Relaxed structures: Zr3Ti3Ge2Si

In Zr3Ti3Ge2Si, a fraction x of the Ti atoms was replaced by Hf. Every composition used one cell of 9 atoms with 3 of these sites, and the atoms and the lattice relaxed.

Zr3Ti3Ge2Si (P-62m), relaxed in r2SCAN+SOC (our DFT code):
{"group": "P-62m", "cell": {"a": 7.05, "c": 3.752}, "sites": [["Ge", "2d", "1/3", "2/3", 0.5], ["Si", "1a", 0, 0, 0], ["Ti", "3g", 0, 0.7581, 0.5], ["Zr", "3f", 0, 0.4035, 0]]}

Zr3Ti3Ge2Si (P-62m), relaxed in rMS-RPBEl (VASP):
{"group": "P-62m", "cell": {"a": 7.056, "c": 3.759}, "sites": [["Ge", "2d", "1/3", "2/3", 0.5], ["Si", "1a", 0, 0, 0], ["Ti", "3g", 0, 0.7568, 0.5], ["Zr", "3f", 0, 0.4044, 0]]}

Zr3HfTi2Ge2Si (Amm2), relaxed in PBEsol (our DFT code):
{"group": "Amm2", "cell": {"a": 3.723, "b": 12.24, "c": 7.133}, "sites": [["Ge", "4e", 0.5, 0.1691, 0.4959], ["Hf", "2b", 0.5, 0, 0.753], ["Si", "2a", 0, 0, 0.0114], ["Ti", "4e", 0.5, 0.1233, 0.1243], ["Zr", "2a", 0, 0, 0.4002], ["Zr", "4d", 0, 0.2031, 0.7976]]}

Zr3HfTi2Ge2Si (Amm2), relaxed in r2SCAN+SOC (our DFT code):
{"group": "Amm2", "cell": {"a": 3.766, "b": 12.333, "c": 7.175}, "sites": [["Ge", "4e", 0.5, 0.1689, 0.4963], ["Hf", "2b", 0.5, 0, 0.7542], ["Si", "2a", 0, 0, 0.0104], ["Ti", "4e", 0.5, 0.1221, 0.1231], ["Zr", "2a", 0, 0, 0.4], ["Zr", "4d", 0, 0.2031, 0.7983]]}

Zr3HfTi2Ge2Si (Amm2), relaxed in rMS-RPBEl (VASP):
{"group": "Amm2", "cell": {"a": 3.765, "b": 12.35, "c": 7.187}, "sites": [["Ge", "4e", 0.5, 0.1689, 0.4953], ["Hf", "2b", 0.5, 0, 0.7537], ["Si", "2a", 0, 0, 0.0106], ["Ti", "4e", 0.5, 0.1227, 0.124], ["Zr", "2a", 0, 0, 0.4013], ["Zr", "4d", 0, 0.203, 0.7978]]}

Zr3HfTi2Ge2Si (Amm2), relaxed in HSE06 (our DFT code):
{"group": "Amm2", "cell": {"a": 3.766, "b": 12.291, "c": 7.157}, "sites": [["Ge", "4e", 0.5, 0.1692, 0.4958], ["Hf", "2b", 0.5, 0, 0.755], ["Si", "2a", 0, 0, 0.0115], ["Ti", "4e", 0.5, 0.1212, 0.1227], ["Zr", "2a", 0, 0, 0.3999], ["Zr", "4d", 0, 0.2035, 0.7982]]}

Zr3Hf2TiGe2Si (Amm2), relaxed in PBEsol (our DFT code):
{"group": "Amm2", "cell": {"a": 3.735, "b": 12.516, "c": 7.168}, "sites": [["Ge", "4e", 0.5, 0.1644, 0.5046], ["Hf", "4e", 0.5, 0.1248, 0.1247], ["Si", "2a", 0, 0, 0.9863], ["Ti", "2b", 0.5, 0, 0.7496], ["Zr", "2a", 0, 0, 0.4082], ["Zr", "4d", 0, 0.2004, 0.7986]]}

Zr3Hf2TiGe2Si (Amm2), relaxed in rMS-RPBEl (VASP):
{"group": "Amm2", "cell": {"a": 3.78, "b": 12.584, "c": 7.224}, "sites": [["Ge", "4e", 0.5, 0.1635, 0.5026], ["Hf", "4e", 0.5, 0.125, 0.1239], ["Si", "2a", 0, 0, 0.99], ["Ti", "2b", 0.5, 0, 0.7528], ["Zr", "2a", 0, 0, 0.4079], ["Zr", "4d", 0, 0.2004, 0.7982]]}

Zr3Hf3Ge2Si (P-62m), relaxed in r2SCAN (our DFT code):
{"group": "P-62m", "cell": {"a": 7.333, "c": 3.799}, "sites": [["Ge", "2d", "1/3", "2/3", 0.5], ["Hf", "3g", 0, 0.7494, 0.5], ["Si", "1a", 0, 0, 0], ["Zr", "3f", 0, 0.4027, 0]]}

Zr3Hf3Ge2Si (P-62m), relaxed in PBEsol (our DFT code):
{"group": "P-62m", "cell": {"a": 7.29, "c": 3.75}, "sites": [["Ge", "2d", "1/3", "2/3", 0.5], ["Hf", "3g", 0, 0.7477, 0.5], ["Si", "1a", 0, 0, 0], ["Zr", "3f", 0, 0.4025, 0]]}

Zr3Hf3Ge2Si (P-62m), relaxed in r2SCAN+SOC (our DFT code):
{"group": "P-62m", "cell": {"a": 7.332, "c": 3.795}, "sites": [["Ge", "2d", "1/3", "2/3", 0.5], ["Hf", "3g", 0, 0.7496, 0.5], ["Si", "1a", 0, 0, 0], ["Zr", "3f", 0, 0.4026, 0]]}

Zr3Hf3Ge2Si (P-62m), relaxed in rMS-RPBEl (VASP):
{"group": "P-62m", "cell": {"a": 7.335, "c": 3.792}, "sites": [["Ge", "2d", "1/3", "2/3", 0.5], ["Hf", "3g", 0, 0.7489, 0.5], ["Si", "1a", 0, 0, 0], ["Zr", "3f", 0, 0.4028, 0]]}

Zr3Hf3Ge2Si (P-62m), relaxed in HSE06 (our DFT code):
{"group": "P-62m", "cell": {"a": 7.336, "c": 3.792}, "sites": [["Ge", "2d", "1/3", "2/3", 0.5], ["Hf", "3g", 0, 0.7495, 0.5], ["Si", "1a", 0, 0, 0], ["Zr", "3f", 0, 0.4029, 0]]}
